Relaxed structures: Al3PAs2

Films of Al3PAs2 with (100) faces were cut to different thicknesses. Each has the bulk's composition, and bare surfaces. Indices refer to the conventional cell of the ordered crystal (C2). On the cubic axes of the simpler crystal in which P and As aren't told apart, (100) is of the type {110}. The in-plane lattice was held at the bulk's, and all atoms relaxed.

Al3PAs2 (C2), relaxed in PBEsol:
{"group": "C2", "cell": {"a": 12.533, "b": 5.601, "c": 7.933, "beta": 108.45}, "sites": [["Al", "4c", 0.0034, 0.6722, 0.7528], ["Al", "4c", 0.1676, 0.1592, 0.5888], ["Al", "4c", 0.1699, 0.1683, 0.0803], ["As", "2a", 0, 0.4162, 0], ["As", "2b", 0, 0.4161, 0.5], ["As", "4c", "1/6", 0.9171, 0.3314], ["P", "4c", 0.1675, 0.9171, 0.836]]}

Al3PAs2 (C2), relaxed in r2SCAN+rVV10:
{"group": "C2", "cell": {"a": 12.518, "b": 5.595, "c": 7.922, "beta": 108.45}, "sites": [["Al", "4c", 0.0032, 0.672, 0.7526], ["Al", "4c", 0.1676, 0.1597, 0.5885], ["Al", "4c", 0.1697, 0.1682, 0.0804], ["As", "2a", 0, 0.4163, 0], ["As", "2b", 0, 0.4161, 0.5], ["As", "4c", 0.1667, 0.917, 0.3315], ["P", "4c", 0.1675, 0.917, 0.8358]]}

The (100) surface of Al3PAs2 (C2), 5.9 Å film, relaxed in HSE06:
12
Lattice="7.9409 0 0 0 5.609 0 0 0 17.0406" pbc="T T F"
As 3.97 2.315 6.26
P 0 2.35 6.431
Al 1.961 3.509 6.898
Al 5.98 3.509 6.898
Al 0 1.205 8.533
Al 3.97 1.205 8.507
As 1.985 5.341 8.52
As 5.956 5.341 8.52
Al 2.01 3.509 10.142
Al 5.931 3.509 10.142
P 3.97 2.35 10.609
As 0 2.315 10.781

The (100) surface of Al3PAs2 (C2), 5.9 Å film, relaxed in PBEsol:
12
Lattice="7.933 0 0 0 5.6006 0 0 0 17.0406" pbc="T T F"
As 3.966 2.303 6.245
P 0 2.334 6.42
Al 1.96 3.497 6.915
Al 5.973 3.497 6.915
Al 0 1.225 8.537
Al 3.966 1.225 8.503
As 1.983 5.347 8.52
As 5.95 5.347 8.52
Al 2.007 3.497 10.126
Al 5.926 3.497 10.126
P 3.966 2.334 10.62
As 0 2.303 10.795

The (100) surface of Al3PAs2 (C2), 5.9 Å film, relaxed in r2SCAN:
12
Lattice="7.9383 0 0 0 5.6071 0 0 0 17.0406" pbc="T T F"
As 3.969 2.316 6.266
P 0 2.352 6.431
Al 1.961 3.51 6.892
Al 5.977 3.51 6.892
Al 0 1.2 8.531
Al 3.969 1.2 8.51
As 1.984 5.335 8.52
As 5.954 5.335 8.52
Al 2.008 3.51 10.149
Al 5.93 3.51 10.149
P 3.969 2.352 10.609
As 0 2.316 10.775

The (100) surface of Al3PAs2 (C2), 11.9 Å film, relaxed in HSE06:
24
Lattice="7.9409 0 0 0 5.609 0 0 0 22.9853" pbc="T T F"
As 3.969 2.254 6.272
P 7.94 2.307 6.394
Al 1.963 3.402 6.986
Al 5.976 3.409 6.974
Al 0.004 1.058 8.396
Al 3.964 1.09 8.444
As 1.993 5.246 8.55
As 5.946 5.249 8.54
As 0.018 2.409 10.47
P 3.951 2.417 10.464
Al 5.916 3.781 10.541
Al 2.023 3.837 10.584
Al 0.04 0.977 12.444
Al 3.933 1.032 12.401
P 2.005 5.221 12.521
As 5.938 5.213 12.516
As 0.01 2.444 14.445
As 3.962 2.442 14.435
Al 1.991 3.894 14.541
Al 5.952 3.863 14.589
Al 3.992 0.598 16
Al 7.92 0.605 16.012
P 5.956 5.111 16.591
As 1.986 5.058 16.714

The (100) surface of Al3PAs2 (C2), 11.9 Å film, relaxed in PBEsol:
24
Lattice="7.933 0 0 0 5.6006 0 0 0 22.9853" pbc="T T F"
As 3.965 2.238 6.263
P 7.932 2.294 6.384
Al 1.963 3.382 7.013
Al 5.968 3.391 7
Al 0.004 1.063 8.395
Al 3.96 1.098 8.444
As 5.939 5.248 8.549
As 1.992 5.244 8.558
As 0.019 2.409 10.466
P 3.946 2.419 10.461
Al 5.91 3.78 10.545
Al 2.021 3.838 10.589
Al 0.04 0.98 12.441
Al 3.929 1.037 12.396
P 2.004 5.219 12.524
As 5.931 5.21 12.52
As 0.011 2.448 14.437
As 3.958 2.444 14.428
Al 1.989 3.898 14.541
Al 5.946 3.863 14.591
Al 3.987 0.581 15.973
Al 7.914 0.591 15.985
P 5.951 5.094 16.602
As 1.984 5.039 16.722

The (100) surface of Al3PAs2 (C2), 11.9 Å film, relaxed in r2SCAN:
24
Lattice="7.9383 0 0 0 5.6071 0 0 0 22.9853" pbc="T T F"
As 3.968 2.255 6.278
P -0.001 2.308 6.399
Al 1.963 3.406 6.976
Al 5.973 3.412 6.965
Al 0.004 1.056 8.399
Al 3.963 1.085 8.446
As 1.992 5.242 8.546
As 5.944 5.244 8.536
As 0.017 2.407 10.472
P 3.951 2.415 10.467
Al 5.915 3.781 10.539
Al 2.021 3.834 10.581
Al 0.038 0.978 12.446
Al 3.933 1.03 12.404
P 2.003 5.219 12.518
As 5.937 5.211 12.513
As 0.009 2.441 14.449
As 3.962 2.438 14.439
Al 1.99 3.889 14.539
Al 5.95 3.859 14.586
Al 3.99 0.602 16.009
Al 7.919 0.609 16.021
P 5.954 5.111 16.587
As 1.986 5.059 16.707

The (100) surface of Al3PAs2 (C2), 17.8 Å film, relaxed in HSE06:
36
Lattice="7.9409 0 0 0 5.609 0 0 0 28.93" pbc="T T F"
As 3.971 2.222 6.274
P 7.938 2.277 6.392
Al 1.963 3.373 6.974
Al 5.976 3.383 6.968
Al 0.003 1.032 8.398
Al 3.966 1.064 8.451
As 1.994 5.221 8.531
As 5.946 5.221 8.535
As 0.019 2.377 10.475
P 3.95 2.386 10.478
Al 5.917 3.748 10.529
Al 2.022 3.808 10.557
Al 3.933 1.003 12.428
Al 0.04 0.955 12.464
P 2.002 5.203 12.482
As 5.941 5.203 12.486
Al 1.995 3.823 14.427
As 0 2.39 14.465
As 3.97 2.385 14.465
Al 5.945 3.823 14.503
As 2 5.203 16.443
P 5.939 5.203 16.448
Al 4.008 1.003 16.502
Al 7.901 0.955 16.466
Al 2.024 3.748 18.401
Al 5.918 3.808 18.373
P 3.99 2.386 18.452
As 7.922 2.377 18.455
As 1.995 5.221 20.395
As 5.947 5.221 20.399
Al 7.938 1.032 20.532
Al 3.975 1.064 20.479
Al 1.964 3.383 21.962
Al 5.978 3.373 21.956
P 0.002 2.277 22.538
As 3.969 2.222 22.656

The (100) surface of Al3PAs2 (C2), 17.8 Å film, relaxed in PBEsol:
36
Lattice="7.933 0 0 0 5.6006 0 0 0 28.93" pbc="T T F"
As 3.968 2.204 6.271
P 7.93 2.262 6.386
Al 1.963 3.351 7.004
Al 5.969 3.364 6.998
Al 0.003 1.036 8.401
Al 3.962 1.071 8.458
As 1.993 5.218 8.54
As 5.939 5.219 8.547
As 0.021 2.376 10.477
P 3.945 2.386 10.481
Al 5.911 3.744 10.535
Al 2.02 3.807 10.563
Al 3.929 1.006 12.428
Al 0.041 0.958 12.465
P 2.001 5.2 12.486
As 5.935 5.2 12.49
Al 1.994 3.82 14.427
As 0 2.389 14.465
As 3.966 2.383 14.465
Al 5.939 3.82 14.503
As 1.998 5.2 16.44
P 5.932 5.2 16.444
Al 4.004 1.006 16.502
Al 7.892 0.958 16.465
P 3.987 2.386 18.449
Al 2.021 3.744 18.395
Al 5.912 3.807 18.367
As 7.912 2.376 18.453
As 1.994 5.219 20.383
As 5.94 5.218 20.39
Al 7.93 1.036 20.528
Al 3.971 1.071 20.472
Al 1.964 3.364 21.932
Al 5.97 3.351 21.926
P 0.003 2.262 22.544
As 3.964 2.204 22.659

The (100) surface of Al3PAs2 (C2), 17.8 Å film, relaxed in r2SCAN:
36
Lattice="7.9383 0 0 0 5.6071 0 0 0 28.93" pbc="T T F"
As 3.97 2.224 6.281
P 7.936 2.279 6.397
Al 1.963 3.377 6.967
Al 5.974 3.386 6.96
Al 0.003 1.03 8.401
Al 3.965 1.06 8.453
As 1.992 5.217 8.53
As 5.944 5.217 8.533
As 0.018 2.376 10.478
P 3.95 2.384 10.48
Al 5.916 3.748 10.529
Al 2.02 3.805 10.557
Al 3.933 1.002 12.431
Al 0.038 0.956 12.465
P 2 5.201 12.482
As 5.94 5.201 12.487
Al 1.994 3.82 14.429
As 0 2.389 14.465
As 3.969 2.384 14.465
Al 5.944 3.82 14.501
As 1.998 5.201 16.443
P 5.937 5.201 16.448
Al 4.005 1.002 16.499
Al 7.9 0.956 16.465
P 3.988 2.384 18.45
Al 2.022 3.748 18.401
Al 5.918 3.805 18.373
As 7.92 2.376 18.452
As 1.994 5.217 20.397
As 5.946 5.217 20.4
Al 7.935 1.03 20.529
Al 3.973 1.06 20.477
Al 1.964 3.386 21.97
Al 5.975 3.377 21.963
P 0.002 2.279 22.533
As 3.968 2.224 22.649

The (100) surface of Al3PAs2 (C2), 17.8 Å film, relaxed in r2SCAN+rVV10:
36
Lattice="7.9218 0 0 0 5.5951 0 0 0 28.93" pbc="T T F"
As 3.962 2.214 6.29
P 7.919 2.269 6.404
Al 1.96 3.37 6.976
Al 5.961 3.38 6.97
Al 0.003 1.029 8.411
Al 3.956 1.059 8.464
As 1.988 5.206 8.542
As 5.932 5.206 8.546
As 0.018 2.371 10.485
P 3.942 2.379 10.487
Al 5.904 3.74 10.538
Al 2.016 3.797 10.565
Al 3.925 1 12.434
Al 0.038 0.955 12.469
P 1.996 5.19 12.487
As 5.927 5.19 12.491
Al 1.99 3.812 14.429
As 0 2.384 14.465
As 3.961 2.379 14.465
Al 5.931 3.812 14.501
As 1.994 5.19 16.439
P 5.925 5.19 16.443
Al 3.997 1 16.496
Al 7.883 0.955 16.461
P 3.98 2.379 18.443
As 7.904 2.371 18.445
Al 2.017 3.74 18.392
Al 5.906 3.797 18.365
As 1.99 5.206 20.384
As 5.933 5.206 20.388
Al 7.919 1.029 20.519
Al 3.965 1.059 20.466
Al 1.961 3.38 21.96
Al 5.962 3.37 21.954
P 0.002 2.269 22.526
As 3.96 2.214 22.64
